Relaxed structures: GeHfCSn

Hydrostatic pressure was applied to GeHfCSn. The atoms and the lattice relaxed at each pressure.

GeHfCSn (R3m), relaxed in PBEsol (GPAW):
{"group": "R3m", "cell": {"a": 3.688, "c": 20.863}, "sites": [["C", "3a", 0, 0, 0.1268], ["Ge", "3a", 0, 0, 0.6149], ["Hf", "3a", 0, 0, 0.4861], ["Sn", "3a", 0, 0, 0.0222]]}

GeHfCSn (R3m), at 1 GPa, relaxed in PBEsol (GPAW):
{"group": "R3m", "cell": {"a": 3.668, "c": 20.877}, "sites": [["C", "3a", 0, 0, 0.8734], ["Ge", "3a", 0, 0, 0.3854], ["Hf", "3a", 0, 0, 0.5137], ["Sn", "3a", 0, 0, 0.9775]]}

GeHfCSn (R3m), at 2 GPa, relaxed in PBEsol (GPAW):
{"group": "R3m", "cell": {"a": 3.648, "c": 20.883}, "sites": [["C", "3a", 0, 0, 0.8736], ["Ge", "3a", 0, 0, 0.3857], ["Hf", "3a", 0, 0, 0.5134], ["Sn", "3a", 0, 0, 0.9773]]}

GeHfCSn (R3m), at 3 GPa, relaxed in PBEsol (GPAW):
{"group": "R3m", "cell": {"a": 3.629, "c": 20.895}, "sites": [["C", "3a", 0, 0, 0.1262], ["Ge", "3a", 0, 0, 0.6141], ["Hf", "3a", 0, 0, 0.4869], ["Sn", "3a", 0, 0, 0.0229]]}
